Relaxed structures: Ge

Biaxial strain was applied to pure Ge in the (10-10) plane. Positive strain is tensile. The atoms and the rest of the lattice relaxed, so that the only stress is the imposed one.

Ge (P63/mmc), -0.8% biaxial strain in the (10-10) plane, relaxed in PBEsol (GPAW):
{"group": "Cmcm", "cell": {"a": 3.976, "b": 6.968, "c": 6.554}, "sites": [["Ge", "8f", 0, 0.3339, 0.0624]]}

Ge (P63/mmc), -1.6% biaxial strain in the (10-10) plane, relaxed in PBEsol (GPAW):
{"group": "Cmcm", "cell": {"a": 3.944, "b": 6.995, "c": 6.501}, "sites": [["Ge", "8f", 0, 0.3345, 0.062]]}

Ge (P63/mmc), -2.4% biaxial strain in the (10-10) plane, relaxed in PBEsol (GPAW):
{"group": "Cmcm", "cell": {"a": 3.912, "b": 7.039, "c": 6.448}, "sites": [["Ge", "8f", 0, 0.3355, 0.0614]]}

Ge (P63/mmc), -2.4% biaxial strain in the (10-10) plane, other dimensions held, relaxed in PBEsol (GPAW):
{"group": "Cmcm", "cell": {"a": 3.912, "b": 6.942, "c": 6.448}, "sites": [["Ge", "8f", 0, 0.3347, 0.062]]}
